Crystal record: TiCo2P2 (P-3m1)

This crystal was derived from ZrCo2P2 (P-3m1) by replacing Zr by Ti.

How was it computed?
Structure relaxed by r2SCAN in a DFT program. Relaxed separately: the hybrid HSE06.

Computing times, on virtual CPUs of a shared AMD EPYC server
Method | k-points | One run
r2SCAN | 12×12×6 | 36 s on 1 CPU
r2SCAN+rVV10 | 12×12×6 | 22 s on 1 CPU
HSE06 | 10×10×5 | 29 s on 4 CPUs
PBEsol+DMFT (w2dynamics) | 16×16×10 | not given
One run is the wall time to compute the 5-atom cell from scratch, at fixed geometry with those k-points, plus any analysis of its bands, orbitals and charges, which differs between methods. DMFT's k-points and times are for primitive cells, which can have fewer atoms, and one run covers its bands and all the iterations of its loop.

The properties listed below are for a state with no moment on Co. The formation energy's elemental references include orthorhombic P. The plasma energy is the unscreened one, from the bands' slopes on the Fermi surface, which was sampled on a fine grid of its own, and not on the k-mesh. It is not the plasmon's energy, which is shifted by transitions between bands. Among metals that have been measured, Drude fits to optical data mostly come within 10% of such values for simple and noble metals. They are up to about 40% lower for transition metals and their compounds, and lower still for strongly correlated ones. The mean over directions is a root mean square. The resistivity is only the part that phonons cause in a perfect, ordered crystal, by the Boltzmann equation with harmonic phonons and no thermal expansion. In tests, half of 74 compounds measured 1.1 to 2 times r2SCAN's value, or 1.2 to 2.1 times PBEsol's, in part from their defects. A quarter measured more, carbides often several times as much, and a few about a third less than was computed. The mean over directions is the inverse of the mean conductivity, and is near a polycrystal's value. HSE06 tends to make a metal's bands too wide and its moments too large, so a GGA is often nearer to measurement.

Where are the atoms?
The crystal is trigonal (P-3m1). Its primitive cell in extended XYZ format, in Å:
5
Lattice="3.5924 0 0 -1.7962 3.1111 0 0 0 5.733" pbc="T T T"
P 0 2.074 4.25
P 1.796 1.037 1.483
Co 0 2.074 2.052
Co 1.796 1.037 3.681
Ti 0 0 0

What does the calculation predict?
Method | Formation energy (eV/atom) | Volume per atom (Å³) | Resistivity from phonons at 300 K (mean over directions), in μΩ cm | Drude plasma energy (mean over directions), in eV
r2SCAN | −0.826 | 12.81 | 27.9 | 3.94
HSE06 | −0.664 | 12.49 | n/a | n/a

It has no band gap in r2SCAN, and the states at the Fermi level are mainly Co d and Ti d. It has none in HSE06 either. Dynamical mean-field theory (PBEsol+DMFT in w2dynamics; U = 7.3 eV and J = 0.88 eV on Co d; U = 3.7 eV and J = 0.57 eV on Ti d; a static U of 2 eV on P p) describes the paramagnet at 600 K. Such results depend on U and J, and some true Mott insulators stay metals. The paramagnet is a Fermi liquid. It has a mass enhancement of 1.3 and no large unscreened d moment.

What is known of its stability?
At 0 K, r2SCAN finds no imaginary vibration in a supercell of 160 atoms.